Relaxed structures: CaSb2S4

One point defect at a time was put into CaSb2S4: S vacancy (site 5 of 8); Ca-on-Sb antisite (site 2 of 4); S interstitial. The perfect cell has 28 atoms. Its lattice was held, and the atoms relaxed.

CaSb2S4 (P1), relaxed in PBEsol (our DFT code):
28
Lattice="-4.6414 3.0566 -6.4312 5.0215 7.1103 0.056 5.2618 -3.9325 -6.2362" pbc="T T T"
S 3.347 5.963 -10.704
S 1.875 -1.037 -10.198
S 3.47 2.188 -9.751
Sb -0.113 -0.04 -9.071
Sb 5.804 3.43 -8.684
Sb 1.224 7.085 -8.491
Sb 3.664 0.036 -8.422
S 0.737 4.006 -7.919
S 8.199 4.066 -7.794
S 4.552 5.092 -7.35
S -2.124 1.627 -7.052
S 1.823 0.521 -6.85
S 5.339 1.687 -6.927
S -0.618 7.571 -6.92
Ca 2.79 3.131 -6.294
Ca 10.252 3.192 -6.169
Sb -0.314 5.145 -5.716
Sb 7.149 5.206 -5.591
S 4.451 -1.299 -4.95
S 2.01 5.751 -5.02
S 0.526 2.846 -4.399
Ca 6.078 0.868 -4.278
Ca 3.637 7.918 -4.347
S 4.075 2.956 -3.836
S 5.671 6.182 -3.389
Sb 2.087 3.953 -2.709
Sb 2.983 0.313 -2.378
S 1.731 1.975 -1.044

CaSb2S4 (P1), relaxed in vdW-DF2 (VASP):
28
Lattice="-4.7902 3.229 -6.7792 5.2053 7.5583 0.065 5.5176 -4.2294 -6.6722" pbc="T T T"
Ca 5.891 6.571 -13.309
S 3.51 6.189 -11.48
S 1.914 -1.179 -10.813
S 3.645 2.367 -10.495
Sb 4.954 7.146 -9.621
Sb 3.721 0.205 -9.181
Sb -1.532 3.384 -9.042
Sb 6.225 3.434 -8.956
S 0.889 4.262 -8.343
S 8.645 4.312 -8.257
S 4.814 5.206 -7.812
S 1.99 0.601 -7.387
S -0.561 8.109 -7.408
S -2.224 1.669 -7.327
S 5.532 1.719 -7.241
Ca 2.925 3.292 -6.616
Sb 2.44 -1.787 -6.068
Sb -0.111 5.721 -6.089
S 4.751 -1.392 -5.199
S 2.2 6.116 -5.22
S 0.544 2.91 -4.787
Ca 6.291 0.937 -4.493
Ca 3.74 8.445 -4.514
S 4.152 3.101 -4.054
S 5.884 6.646 -3.737
Sb 1.988 3.867 -2.927
Sb 5.96 4.485 -2.423
S 1.848 1.927 -1.119

A neutral S vacancy (site 5 of 8) in CaSb2S4 (P1), 28-atom cell, relaxed in PBEsol (our DFT code):
27
Lattice="-4.6414 3.0566 -6.4312 5.0215 7.1103 0.056 5.2618 -3.9325 -6.2362" pbc="T T T"
Ca 1.693 3.707 -10.766
S 3.507 5.877 -10.73
S 2.121 -1.251 -10.001
S 3.809 2.16 -9.757
Sb 0.022 -0.095 -9.04
Sb 3.815 0.081 -8.371
S 0.641 3.951 -8.198
Sb 6.392 3.614 -7.857
S -2.038 1.559 -7.405
S 4.496 5.129 -7.358
S 1.907 0.432 -6.871
S -0.643 7.54 -6.767
S 5.226 1.825 -6.576
Ca -4.476 3.012 -6.37
Ca 2.66 3.13 -6.406
Sb -0.442 5.14 -5.796
Sb 7.249 5.049 -5.364
S 4.6 -1.439 -5.175
S 1.933 5.64 -5.133
Ca 3.673 7.779 -4.843
S 0.451 2.742 -4.523
S 3.81 3.035 -3.863
Sb 1.821 4.093 -2.952
S 4.756 6.622 -2.655
Sb 2.924 0.485 -2.582
Sb 5.536 4.325 -2.266
S 1.74 2.002 -1.09

A neutral S vacancy (site 5 of 8) in CaSb2S4 (P1), 28-atom cell, relaxed in vdW-DF2 (VASP):
27
Lattice="-4.7902 3.229 -6.7792 5.2053 7.5583 0.065 5.5176 -4.2294 -6.6722" pbc="T T T"
Ca 1.677 3.943 -11.45
S 3.626 6.175 -11.452
S 2.167 -1.338 -10.687
S 3.915 2.353 -10.562
Sb 0.023 -0.351 -9.59
Sb 3.914 0.271 -9.014
S 0.896 4.115 -8.736
Sb 6.697 3.757 -8.269
S 4.709 5.314 -7.882
S -2.082 1.617 -7.636
S 2.023 0.601 -7.502
S 5.43 1.921 -7.064
S -0.595 8.051 -7.123
Ca -4.559 3.21 -6.716
Ca 2.756 3.334 -6.698
Sb -0.27 5.69 -6.041
S 4.883 -1.631 -5.715
Sb 7.671 5.256 -5.695
S 2.103 6.011 -5.303
S 0.525 2.767 -4.897
Ca 3.665 8.356 -4.918
S 4.026 3.253 -4.093
Sb 1.828 3.912 -3.089
S 4.799 7.116 -2.701
Sb 3.303 0.245 -2.519
Sb 5.625 4.785 -2.452
S 1.979 1.933 -1.213

A neutral Ca-on-Sb antisite (site 2 of 4) in CaSb2S4 (P1), 28-atom cell, relaxed in PBEsol (our DFT code):
28
Lattice="-4.6414 3.0566 -6.4312 5.0215 7.1103 0.056 5.2618 -3.9325 -6.2362" pbc="T T T"
Ca 5.584 6.262 -12.502
S 3.118 6.072 -10.638
S 1.915 -1.155 -10.22
S 3.462 2.177 -9.804
Ca -0.102 0.134 -8.841
Sb 5.891 3.506 -8.666
Sb 3.569 -0.079 -8.57
Sb 1.206 6.961 -8.613
S 0.728 4.038 -7.962
S 8.269 4.111 -7.787
S -1.998 1.567 -7.248
S 4.629 4.976 -7.181
S 5.485 1.52 -7.11
S 1.849 0.564 -6.868
S -0.638 7.579 -6.912
Ca 2.77 3.146 -6.276
Sb -0.34 5.213 -5.684
Sb 7.111 5.22 -5.493
S 2.011 5.751 -4.991
S 4.377 -1.259 -4.683
Ca -1.375 0.833 -4.548
Ca 6.166 0.821 -4.503
S 0.497 2.877 -4.311
S 4.042 2.886 -3.836
S 5.634 6.137 -3.473
Sb 2.059 3.995 -2.602
Sb 2.997 0.416 -2.46
S 1.727 2.009 -0.954

A neutral Ca-on-Sb antisite (site 2 of 4) in CaSb2S4 (P1), 28-atom cell, relaxed in vdW-DF2 (VASP):
28
Lattice="-4.7902 3.229 -6.7792 5.2053 7.5583 0.065 5.5176 -4.2294 -6.6722" pbc="T T T"
Ca 0.554 -0.831 -13.217
S 2.032 -1.309 -10.928
S 3.677 2.396 -10.661
Ca -0.117 -0.162 -9.429
Sb 3.616 0.095 -9.382
Sb -1.462 3.456 -9.113
Sb 6.219 3.499 -8.873
S 0.934 4.303 -8.451
S 8.653 4.316 -8.249
S 1.95 0.696 -7.659
S 4.809 5.151 -7.652
S -1.812 1.396 -7.64
S 5.562 1.603 -7.344
S -0.531 8.185 -7.278
Ca 2.912 3.247 -6.667
Sb -0.203 5.848 -6.041
Sb 7.568 5.597 -5.766
S 2.137 6.121 -5.112
S 4.702 -1.42 -4.935
S 0.602 2.803 -4.809
Ca 6.299 0.986 -4.645
S 8.025 3.258 -4.621
Ca 3.706 8.445 -4.597
S 4.125 3.113 -4.061
S 5.882 6.577 -3.717
Sb 1.941 3.828 -2.947
Sb 5.967 4.403 -2.385
S 1.861 1.876 -1.026

A neutral S interstitial in CaSb2S4 (P1), 28-atom cell, relaxed in PBEsol (our DFT code):
29
Lattice="-4.6414 3.0566 -6.4312 5.0215 7.1103 0.056 5.2618 -3.9325 -6.2362" pbc="T T T"
S 3.585 6.163 -10.78
Ca 1.684 4.142 -10.676
S 2.143 -0.949 -10.39
S 3.638 2.197 -9.807
Sb 0.224 0.369 -9.476
Sb 5.818 3.302 -8.784
Sb 3.762 -0.16 -8.482
Sb 1.155 7.075 -8.446
S 0.604 3.735 -8.036
S 4.358 5.2 -7.877
S 8.037 4.428 -7.521
S -2.16 1.433 -7.245
S 1.929 0.56 -6.994
S 5.402 1.829 -6.9
S -0.705 7.348 -6.859
Ca 2.825 3.138 -6.39
S 4.795 5.238 -5.856
Sb -0.541 4.94 -5.772
Sb 2.378 -1.524 -5.472
S 5.028 -1.158 -5.145
S 1.801 5.517 -5.148
Ca 3.595 7.613 -4.716
S 0.395 2.61 -4.462
S 3.86 2.598 -3.899
S 5.109 6.173 -2.963
Sb 1.971 3.779 -2.87
Sb 2.973 0.261 -2.614
S 1.705 1.788 -1.194
Ca 4.963 6.987 -0.164

A neutral S interstitial in CaSb2S4 (P1), 28-atom cell, relaxed in vdW-DF2 (VASP):
29
Lattice="-4.7902 3.229 -6.7792 5.2053 7.5583 0.065 5.5176 -4.2294 -6.6722" pbc="T T T"
S 2.122 -1.185 -11.058
S 3.864 2.462 -10.557
Sb 0.134 0.158 -10.179
Sb 3.784 -0.307 -9.199
Sb 6 3.29 -9.213
S 0.853 4.082 -8.496
S 4.444 5.251 -8.311
S 3.353 -2.704 -8.054
S 2.071 0.585 -7.558
S -2.223 1.487 -7.607
S 5.584 1.79 -7.299
S -0.595 7.908 -7.265
Ca 2.904 3.24 -6.66
S 5.056 5.423 -6.296
Sb 2.545 -1.559 -5.956
Sb -0.389 5.585 -6.031
S 5.266 -1.255 -5.243
S 1.948 5.903 -5.169
Ca 3.972 7.893 -5.218
S 8.463 3.297 -4.863
S 0.401 2.656 -4.815
Ca 6.537 1.168 -4.519
S 3.977 2.749 -4.115
Sb 1.91 3.708 -3.056
S 5.305 6.724 -3.083
Sb 3.311 0.232 -2.537
Sb 5.98 4.484 -2.264
S 1.898 1.81 -1.168
Ca 5.185 7.47 -0.21
